Crystal record: CaNiPdGeSi (Pma2)

CaNiPdGeSi was derived from CaPt2GeSi (P4/nmm) by replacing Pt by Ni, then making a 2 + 2 superlattice of Ni and Pd (110) planes (on the ordered crystal's own axes).

How was it computed?
Our DFT code relaxed the cell in r2SCAN, with our DFT code's soft PAW datasets, plane waves to 500 eV, Gaussian smearing of 0.1 eV. A copy was also relaxed with the hybrid HSE06 (our DFT code), PBEsol (our DFT code) and the machine-learned potential MACE-MPA-0.

Computing times, on virtual CPUs of a shared AMD EPYC server
Method | k-points | One run
r2SCAN (our DFT code) | 5×5×3 | 2.4 min on 1 CPU
PBEsol (our DFT code) | 5×5×3 | 84 s on 1 CPU
MS-PBEl (VASP) | 5×5×3 | not given
r2SCAN (our DFT code, second run) | 5×5×3 | 90 s on 1 CPU
HISS (our DFT code) | 5×5×3 | 93 s on 8 CPUs
HSE06 (our DFT code) | 5×5×3 | 86 s on 8 CPUs
MACE-MPA-0 | n/a | under 1 s on 1 CPU
PBEsol+DMFT (w2dynamics) | 6×6×4 | not given
One run is the wall time to compute the 20-atom cell from scratch, at fixed geometry with those k-points, plus any analysis of its bands, orbitals and charges, which differs between methods. DMFT's k-points and times are for primitive cells, which can have fewer atoms, and one run covers its bands and all the iterations of its loop.

The properties listed below are for a state with no moment on Ni. HSE06 tends to make a metal's bands too wide and its moments too large, so a GGA is often nearer to measurement. The density of states is a broadened average over interpolated bands, and can be 20% or more from the value at the Fermi level itself.

Where are the atoms?
Orthorhombic, Pma2 (No. 28), with a = 5.855 Å, b = 9.669 Å, c = 5.936 Å
Si 2c (1/4, 0.115, 0.275), 2c (3/4, 0.124, 0.727)
Ca 2c (1/4, 0.747, 0.249), 2c (1/4, 0.243, 0.750)
Ge 2b (0, 1/2, 0.974), 2b (0, 1/2, 0.524)
Pd 2a (0, 0, 0.000), 2c (1/4, 0.366, 0.248)
Ni 2a (0, 0, 0.503), 2c (1/4, 0.640, 0.749)

What is known of its stability?
At 0 K, MACE-MPA-0 finds no imaginary vibration in a supercell of 80 atoms.

What does the calculation predict?
Property | Method and value
Formation energy (eV/atom) | r2SCAN gives −0.661, HSE06 gives −0.676, PBEsol gives −0.697, MACE-MPA-0 gives −0.661
Volume per atom (Å³) | r2SCAN gives 16.80, HSE06 gives 16.85, PBEsol gives 16.50, MACE-MPA-0 gives 17.27
Bulk modulus (GPa) | PBEsol gives 112, MACE-MPA-0 gives 93
Density of states within 0.4 eV of E_F (states/eV per atom) | r2SCAN gives 0.48, HSE06 gives 0.36, PBEsol gives 0.52

It has no band gap in r2SCAN. It has none in HISS or HSE06 either. Dynamical mean-field theory (PBEsol+DMFT in w2dynamics; U = 8.5 eV and J = 0.93 eV on Ni d; U = 5.1 eV and J = 0.7 eV on Pd d) describes the paramagnet at 600 K. Such results depend on U and J. The paramagnet is a Fermi liquid. It has a mass enhancement of 1.1 and no large unscreened d moment.